Relaxed structures: BiSb3SeTe5

One point defect at a time was put into BiSb3SeTe5: Sb vacancy (site 2 of 3); Se-on-Te antisite (site 2 of 5); Te vacancy (site 4 of 5). The perfect cell has 30 atoms. Its lattice was held, and the atoms relaxed.

BiSb3SeTe5 (Cm), relaxed in PBE+D3(BJ) (VASP):
{"group": "Cm", "cell": {"a": 7.371, "b": 4.256, "c": 19.956, "beta": 97.07}, "sites": [["Bi", "2a", 0.2996, 0.5, 0.3991], ["Sb", "2a", 0.1951, 0.5, 0.0863], ["Sb", "2a", 0.2012, 0, 0.604], ["Sb", "2a", 0.3043, 0, 0.9114], ["Se", "2a", 0.4997, 0.5, 0.9987], ["Te", "2a", 0.0015, 0.5, 0.5046], ["Te", "2a", 0.1022, 0, 0.3079], ["Te", "2a", 0.1084, 0.5, 0.8246], ["Te", "2a", 0.391, 0, 0.173], ["Te", "2a", 0.3971, 0.5, 0.6905]]}

A neutral Sb vacancy (site 2 of 3) in BiSb3SeTe5 (Cm), 30-atom cell, relaxed in PBE+D3(BJ) (VASP):
29
Lattice="0 -7.3708 0 -6.3833 3.6854 0 2.1278 1.2285 -19.8046" pbc="T T T"
Se 2.091 -6.112 -19.793
Se 0.076 -2.413 -19.797
Se -2.12 1.182 -19.793
Sb -4.238 0.024 -17.95
Sb 0.029 0.003 -17.95
Te -0.044 -4.873 -16.439
Te -2.115 -1.287 -16.439
Te -4.2 2.489 -16.386
Te -4.266 -2.454 -13.841
Te -0.01 -2.463 -13.841
Te -2.13 1.218 -13.841
Bi -2.132 -3.688 -12.018
Bi -4.26 0 -12.001
Bi -0.002 -0.004 -12.001
Te -0.008 -4.927 -9.873
Te -2.143 -1.228 -9.873
Te -4.295 2.434 -9.856
Sb -4.274 -2.469 -7.858
Sb -0.016 -2.466 -7.864
Sb -2.147 1.218 -7.858
Te -2.166 -3.707 -6.105
Te -4.282 -0.008 -6.128
Te -0.021 -0.019 -6.128
Te 0.012 -4.908 -3.377
Te -2.117 -1.221 -3.377
Te -4.225 2.475 -3.43
Sb -4.237 -2.431 -1.617
Sb 0.014 -2.449 -1.628
Sb -2.096 1.232 -1.617

A neutral Se-on-Te antisite (site 2 of 5) in BiSb3SeTe5 (Cm), 30-atom cell, relaxed in PBE+D3(BJ) (VASP):
30
Lattice="0 -7.3708 0 -6.3833 3.6854 0 2.1278 1.2285 -19.8046" pbc="T T T"
Sb -2.131 -3.687 -18.107
Sb -4.257 -0.001 -18.11
Sb -0.002 -0.001 -18.11
Te 0.002 -4.913 -16.388
Te -2.126 -1.227 -16.388
Te -4.258 2.456 -16.389
Te -4.249 -2.464 -13.678
Te -0.012 -2.464 -13.686
Te -2.131 1.237 -13.678
Bi -2.128 -3.686 -11.854
Bi -4.257 0 -11.88
Bi -0.001 -0.002 -11.88
Te 0.026 -4.93 -9.769
Te -2.129 -1.198 -9.769
Te -4.282 2.442 -9.766
Sb -4.211 -2.484 -7.797
Sb -0.046 -2.483 -7.799
Sb -2.129 1.281 -7.797
Se -2.127 -3.685 -6.323
Te -4.254 0.001 -6.104
Te 0.002 0.001 -6.104
Te -0.017 -4.903 -3.504
Te -2.127 -1.249 -3.504
Te -4.236 2.468 -3.505
Sb -4.258 -2.451 -1.781
Sb 0.01 -2.451 -1.782
Sb -2.124 1.223 -1.781
Se -2.126 -3.685 -0.049
Se -4.255 0 -0.039
Se 0 0 -0.039

A neutral Te vacancy (site 4 of 5) in BiSb3SeTe5 (Cm), 30-atom cell, relaxed in PBE+D3(BJ) (VASP):
29
Lattice="0 -7.3708 0 -6.3833 3.6854 0 2.1278 1.2285 -19.8046" pbc="T T T"
Sb -0.09 -0.052 -18.19
Sb -2.101 -3.729 -18.112
Sb -4.28 0.045 -18.112
Te 0.019 -4.944 -16.423
Te -2.124 -1.226 -16.401
Te -4.272 2.488 -16.423
Te -4.227 -2.44 -13.687
Te 0.02 -2.45 -13.695
Te -2.111 1.242 -13.695
Bi -2.106 -3.681 -11.872
Bi -4.24 0.017 -11.872
Bi 0.019 0.011 -11.885
Te 0.022 -4.901 -9.793
Te -2.104 -1.215 -9.767
Te -4.233 2.469 -9.793
Sb -4.239 -2.448 -7.798
Sb 0.018 -2.445 -7.797
Sb -2.109 1.239 -7.797
Te -2.112 -3.636 -6.083
Te -4.204 -0.011 -6.083
Te -0.003 -0.002 -6.082
Te -0.057 -4.905 -3.418
Te -4.276 2.403 -3.418
Sb -0.195 -2.332 -1.86
Sb -2.117 0.997 -1.86
Sb -4.285 -2.474 -1.736
Se -2.135 -3.763 -0.052
Se -6.239 -3.602 -0.125
Se -4.327 0.032 -0.052
